Sc2MgZn (P4/mmm)

Sc2MgZn was derived from Sc2AgZn (P4/mmm) by replacing Ag by Mg.

How was it computed?
Structure relaxed by r2SCAN in our DFT code. Relaxed separately: PBEsol (our DFT code).

Computing times, on virtual CPUs of a shared AMD EPYC server
Method | k-points | One run
r2SCAN (our DFT code) | 11×11×5 | 18 s on 1 CPU
PBEsol (our DFT code) | 11×11×5 | 9.9 s on 1 CPU
SCAN (GPAW) | 11×11×5 | not given
HSE06 (our DFT code) | 9×9×4 | 39 s on 2 CPUs
HSEsol (our DFT code) | 9×9×4 | 39 s on 2 CPUs
One run is the wall time to compute the 4-atom cell from scratch, at fixed geometry with those k-points, plus any analysis of its bands, orbitals and charges, which differs between methods.

The plasma energy is the unscreened one, from the bands' slopes on the Fermi surface, which was sampled on a fine grid of its own, and not on the k-mesh. It is not the plasmon's energy, which is shifted by transitions between bands. Among metals that have been measured, Drude fits to optical data mostly come within 10% of such values for simple and noble metals. They are up to about 40% lower for transition metals and their compounds, and lower still for strongly correlated ones. The mean over directions is a root mean square. The resistivity is only the part that phonons cause in a perfect, ordered crystal, by the Boltzmann equation with harmonic phonons and no thermal expansion. In tests, half of 74 compounds measured 1.1 to 2 times r2SCAN's value, or 1.2 to 2.1 times PBEsol's, in part from their defects. A quarter measured more, carbides often several times as much, and a few about a third less than was computed. The mean over directions is the inverse of the mean conductivity, and is near a polycrystal's value.

Where are the atoms?
{"space_group": "P4/mmm (No. 123)", "abc_angstrom": [3.394, 3.394, 7.267], "angles": [90, 90, 90], "sites": [["Sc", "2g", 0, 0, 0.2803], ["Zn", "1d", 0.5, 0.5, 0.5], ["Mg", "1c", 0.5, 0.5, 0]]}

What does the calculation predict?
Formation energy (eV/atom): r2SCAN gives −0.232, PBEsol gives −0.203
Volume per atom (Å³): r2SCAN gives 20.92, PBEsol gives 20.41
Resistivity from phonons at 300 K (mean over directions), in μΩ cm: r2SCAN gives 41.4, PBEsol gives 48.9
Drude plasma energy (mean over directions), in eV: r2SCAN gives 3.05, PBEsol gives 2.92

It has no band gap in r2SCAN, and the states at the Fermi level are mainly Sc d. It has none in HSE06 or HSEsol either.

What is known of its stability?
At 0 K, r2SCAN finds no imaginary vibration in a supercell of 128 atoms.